Relaxed structures: MgCN2

In MgCN2, one N atom in 32 was replaced by Ge, As or Se. All runs used one cell of 64 atoms, in which the atoms and the lattice relaxed.

Ge substituting for N in MgCN2 (R-3m), 1 in 32, spin-polarized, relaxed in r2SCAN:
{"group": "R3m", "cell": {"a": 13.226, "c": 14.262}, "sites": [["C", "3a", 0, 0, 0.0447], ["C", "9b", 0.0027, 0.5014, 0.9975], ["C", "9b", 0.0844, 0.1688, 0.664], ["C", "9b", 0.1725, 0.0862, 0.3359], ["C", "18c", 0.0818, 0.4145, 0.6641], ["Ge", "3a", 0, 0, 0.9223], ["Mg", "3a", 0, 0, 0.499], ["Mg", "9b", 0.0005, 0.5003, 0.4984], ["Mg", "9b", 0.0872, 0.1744, 0.1718], ["Mg", "9b", 0.184, 0.092, 0.8239], ["Mg", "18c", 0.0862, 0.4179, 0.1651], ["N", "3a", 0, 0, 0.1293], ["N", "9b", 0.0076, 0.5038, 0.0831], ["N", "9b", 0.0828, 0.1656, 0.5782], ["N", "9b", 0.0858, 0.1715, 0.75], ["N", "9b", 0.1658, 0.0829, 0.4218], ["N", "9b", 0.1677, 0.3353, 0.2453], ["N", "9b", 0.1785, 0.0892, 0.2505], ["N", "18c", 0.0017, 0.2498, 0.0834], ["N", "18c", 0.0792, 0.4097, 0.5781]]}

Ge substituting for N in MgCN2 (R-3m), 1 in 32, spin-polarized, relaxed in PBEsol:
{"group": "R3m", "cell": {"a": 13.208, "c": 14.278}, "sites": [["C", "3a", 0, 0, 0.0453], ["C", "9b", 0.0028, 0.5014, 0.9974], ["C", "9b", 0.0843, 0.1685, 0.6642], ["C", "9b", 0.1727, 0.0864, 0.3358], ["C", "18c", 0.082, 0.4148, 0.664], ["Ge", "3a", 0, 0, 0.9226], ["Mg", "3a", 0, 0, 0.4989], ["Mg", "9b", 0.0008, 0.5004, 0.4984], ["Mg", "9b", 0.0873, 0.1747, 0.1716], ["Mg", "9b", 0.184, 0.092, 0.8238], ["Mg", "18c", 0.0862, 0.4179, 0.165], ["N", "3a", 0, 0, 0.1306], ["N", "9b", 0.0081, 0.504, 0.0833], ["N", "9b", 0.0828, 0.1656, 0.5781], ["N", "9b", 0.0855, 0.1709, 0.7506], ["N", "9b", 0.1657, 0.0828, 0.4221], ["N", "9b", 0.1678, 0.3356, 0.2449], ["N", "9b", 0.179, 0.0895, 0.2502], ["N", "18c", 0.0017, 0.2499, 0.0836], ["N", "18c", 0.0796, 0.4101, 0.5777]]}

As substituting for N in MgCN2 (R-3m), 1 in 32, relaxed in r2SCAN:
{"group": "R3m", "cell": {"a": 13.236, "c": 14.231}, "sites": [["As", "3a", 0, 0, 0.9184], ["C", "3a", 0, 0, 0.0385], ["C", "9b", 0.0031, 0.5015, 0.9977], ["C", "9b", 0.0842, 0.1684, 0.6648], ["C", "9b", 0.171, 0.0855, 0.3355], ["C", "18c", 0.0811, 0.4139, 0.6641], ["Mg", "3a", 0, 0, 0.5], ["Mg", "9b", 0.0866, 0.1733, 0.1716], ["Mg", "9b", 0.1667, 0.3334, 0.8318], ["Mg", "9b", 0.1863, 0.0932, 0.8266], ["Mg", "18c", 0.0868, 0.4179, 0.1654], ["N", "3a", 0, 0, 0.1228], ["N", "9b", 0.0081, 0.5041, 0.0835], ["N", "9b", 0.0827, 0.1653, 0.5788], ["N", "9b", 0.0855, 0.171, 0.751], ["N", "9b", 0.1657, 0.0829, 0.4216], ["N", "9b", 0.1674, 0.3349, 0.2454], ["N", "9b", 0.1757, 0.0878, 0.2498], ["N", "18c", 0.0018, 0.2493, 0.0835], ["N", "18c", 0.0773, 0.408, 0.578]]}

As substituting for N in MgCN2 (R-3m), 1 in 32, relaxed in PBEsol:
{"group": "R3m", "cell": {"a": 13.22, "c": 14.246}, "sites": [["As", "3a", 0, 0, 0.6685], ["C", "3a", 0, 0, 0.7889], ["C", "9b", 0.0032, 0.5016, 0.7476], ["C", "9b", 0.0841, 0.1681, 0.4151], ["C", "9b", 0.1711, 0.0856, 0.0854], ["C", "18c", 0.0812, 0.4141, 0.414], ["Mg", "3a", 0, 0, 0.25], ["Mg", "9b", 0.0002, 0.5001, 0.2484], ["Mg", "9b", 0.0867, 0.1734, 0.9214], ["Mg", "9b", 0.1864, 0.0932, 0.5765], ["Mg", "18c", 0.0868, 0.4179, 0.9153], ["N", "3a", 0, 0, 0.8738], ["N", "9b", 0.0087, 0.5043, 0.8337], ["N", "9b", 0.0827, 0.1654, 0.3288], ["N", "9b", 0.0852, 0.1704, 0.5017], ["N", "9b", 0.1655, 0.0828, 0.1719], ["N", "9b", 0.1675, 0.3351, 0.9949], ["N", "9b", 0.176, 0.088, 0.9994], ["N", "18c", 0.0018, 0.2492, 0.8338], ["N", "18c", 0.0775, 0.4082, 0.3276]]}

Se substituting for N in MgCN2 (R-3m), 1 in 32, spin-polarized, relaxed in r2SCAN:
{"group": "R3m", "cell": {"a": 13.202, "c": 14.261}, "sites": [["C", "3a", 0, 0, 0.7835], ["C", "9b", 0.0044, 0.5022, 0.7474], ["C", "9b", 0.0841, 0.1682, 0.4149], ["C", "9b", 0.1715, 0.0857, 0.0863], ["C", "18c", 0.0828, 0.415, 0.4148], ["Mg", "3a", 0, 0, 0.2498], ["Mg", "9b", 0.0002, 0.5001, 0.2491], ["Mg", "9b", 0.0855, 0.171, 0.9213], ["Mg", "9b", 0.1885, 0.0942, 0.5744], ["Mg", "18c", 0.0865, 0.4174, 0.9157], ["N", "3a", 0, 0, 0.8696], ["N", "9b", 0.0098, 0.5049, 0.833], ["N", "9b", 0.0829, 0.1658, 0.3291], ["N", "9b", 0.085, 0.17, 0.501], ["N", "9b", 0.1659, 0.0829, 0.1723], ["N", "9b", 0.167, 0.3339, 0.9953], ["N", "9b", 0.1762, 0.0881, 0.0008], ["N", "18c", 0.0011, 0.2496, 0.8341], ["N", "18c", 0.0805, 0.4107, 0.3287], ["Se", "3a", 0, 0, 0.6629]]}

Se substituting for N in MgCN2 (R-3m), 1 in 32, spin-polarized, relaxed in PBEsol:
{"group": "R3m", "cell": {"a": 13.184, "c": 14.279}, "sites": [["C", "3a", 0, 0, 0.7831], ["C", "9b", 0.0046, 0.5023, 0.7473], ["C", "9b", 0.084, 0.1679, 0.4153], ["C", "9b", 0.1712, 0.0856, 0.0861], ["C", "18c", 0.0831, 0.4153, 0.4148], ["Mg", "3a", 0, 0, 0.2499], ["Mg", "9b", 0.0003, 0.5002, 0.2492], ["Mg", "9b", 0.0857, 0.1715, 0.9214], ["Mg", "9b", 0.1889, 0.0945, 0.5741], ["Mg", "18c", 0.0866, 0.4175, 0.9157], ["N", "3a", 0, 0, 0.8691], ["N", "9b", 0.0107, 0.5053, 0.8333], ["N", "9b", 0.0829, 0.1658, 0.3291], ["N", "9b", 0.0847, 0.1693, 0.5017], ["N", "9b", 0.1657, 0.0828, 0.1724], ["N", "9b", 0.1672, 0.3343, 0.9949], ["N", "9b", 0.1758, 0.0879, 0.0003], ["N", "18c", 0.0012, 0.2495, 0.8345], ["N", "18c", 0.0808, 0.411, 0.3284], ["Se", "3a", 0, 0, 0.6623]]}
